Li3Ag5 (P3m1)

The starting structure is that of Ag (P6_3/mmc), with 3/8 of the Ag replaced by Li in one ordered arrangement.

How was it computed?
The geometry is from PBE (VASP, 520 eV cutoff) under symmetry constraints. Values from the machine-learned potential MACE-MPA-0 follow a separate relaxation.

Computing times, on virtual CPUs of a shared server
Method | k-points | One run
PBE (VASP) | 14×14×2 | 2.7 min on 2 CPUs
MACE-MPA-0 | n/a | under 1 s on 1 CPU
One run is the wall time to compute the 8-atom cell from scratch, at fixed geometry with those k-points, plus any analysis of its bands, orbitals and charges, which differs between methods.

The density of states is a broadened average over interpolated bands, and can be 20% or more from the value at the Fermi level itself.

Where are the atoms?
The crystal is trigonal (P3m1). Its primitive cell in POSCAR format:
Li3Ag5
1.0
2.9429 0 0
-1.4714 2.5486 0
0 0 18.5812
Li Ag
3 5
Direct
0.3333 0.6667 0.0609
0.6667 0.3333 0.6843
0.3333 0.6667 0.8221
0.6667 0.3333 0.179
0.3333 0.6667 0.309
0.6667 0.3333 0.437
0.3333 0.6667 0.5668
0.6667 0.3333 0.9409

What is known of its stability?
At 0 K, MACE-MPA-0 finds no imaginary vibration in a supercell of 32 atoms.

What does the calculation predict?
Property | Method and value
Formation energy (eV/atom) | PBE gives −0.085, MACE-MPA-0 gives −0.084
Bulk modulus (GPa) | MACE-MPA-0 gives 45
Density of states within 0.4 eV of E_F (states/eV per atom) | PBE gives 0.32